Relaxed structures: AgIO3

The amount of W in AgIO3 was varied, by putting it in place of one I atom in cells of 30 and 20 atoms. In each cell the atoms and the lattice relaxed.

AgIO3 (P63), relaxed in r2SCAN (VASP) (doubtful):
{"group": "P6_3", "cell": {"a": 5.913, "c": 5.579}, "sites": [["Ag", "2a", 0, 0, 0.0871], ["I", "2b", "1/3", "2/3", 0.9892], ["O", "6c", 0.0788, 0.7, 0.838]]}

W substituting for I in AgIO3 (P63), 16.7% W, spin-polarized, relaxed in r2SCAN (VASP):
{"group": "R3", "cell": {"a": 10.075, "c": 16.396}, "sites": [["Ag", "9b", 0.0109, 0.3404, 0.2002], ["Ag", "9b", 0.037, 0.2946, 0.6982], ["I", "3a", 0, 0, 0.4986], ["I", "3a", 0, 0, 0.8419], ["I", "9b", 0.0563, 0.6707, 0.9927], ["O", "9b", 0.0531, 0.7948, 0.6075], ["O", "9b", 0.0588, 0.5234, 0.6228], ["O", "9b", 0.0687, 0.8878, 0.2582], ["O", "9b", 0.1723, 0.0371, 0.4418], ["O", "9b", 0.1828, 0.0829, 0.1161], ["O", "9b", 0.183, 0.0935, 0.7881], ["W", "3a", 0, 0, 0.1637]]}

W substituting for I in AgIO3 (P63), 16.7% W, spin-polarized, relaxed in PBE (VASP):
{"group": "R3", "cell": {"a": 10.484, "c": 16.731}, "sites": [["Ag", "9b", 0.0121, 0.3391, 0.1974], ["Ag", "9b", 0.0167, 0.4131, 0.361], ["I", "3a", 0, 0, 0.5065], ["I", "3a", 0, 0, 0.8265], ["I", "9b", 0.0687, 0.6799, 0.9921], ["O", "9b", 0.0489, 0.7779, 0.6089], ["O", "9b", 0.0508, 0.5114, 0.6216], ["O", "9b", 0.067, 0.891, 0.2617], ["O", "9b", 0.1693, 0.0382, 0.4517], ["O", "9b", 0.176, 0.0735, 0.1223], ["O", "9b", 0.1796, 0.0699, 0.7762], ["W", "3a", 0, 0, 0.1692]]}

W substituting for I in AgIO3 (P63), 25% W, relaxed in r2SCAN (VASP) (doubtful):
20
Lattice="5.7466 0 0 -2.8733 4.9767 0 0 0 11.2828" pbc="T T T"
I 0 3.318 0.061
Ag 0 0 0.671
O 1.974 0.332 2.102
O 4.472 1.543 2.102
O 2.174 3.101 2.102
W 2.873 1.659 2.894
Ag 0 0 3.517
O 3.47 0.189 4.426
O 1.302 1.877 4.426
O 3.848 2.91 4.426
I 0 3.318 4.745
Ag 0 0 6.217
O 1.909 0.352 7.527
O 4.487 1.477 7.527
O 2.224 3.148 7.527
I 2.873 1.659 8.337
Ag 0 0 9.106
O 0.722 1.874 10.506
O -1.611 3.414 10.506
O 0.889 4.665 10.506

W substituting for I in AgIO3 (P63), 25% W, relaxed in PBE (VASP):
20
Lattice="5.8381 0 0 -2.9191 5.0559 0 0 0 11.6658" pbc="T T T"
I 0 3.371 0.055
Ag 0 0 0.746
O 1.99 0.365 2.156
O 4.527 1.541 2.156
O 2.24 3.15 2.156
W 2.919 1.685 2.945
Ag 0 0 3.707
O 3.526 0.194 4.489
O 1.324 1.905 4.489
O 3.907 2.957 4.489
I 0 3.371 4.764
Ag 0 0 6.482
O 1.886 0.393 7.84
O 4.554 1.437 7.84
O 2.317 3.226 7.84
I 2.919 1.685 8.641
Ag 0 0 9.47
O 0.705 1.884 10.892
O -1.64 3.504 10.892
O 0.935 4.724 10.892
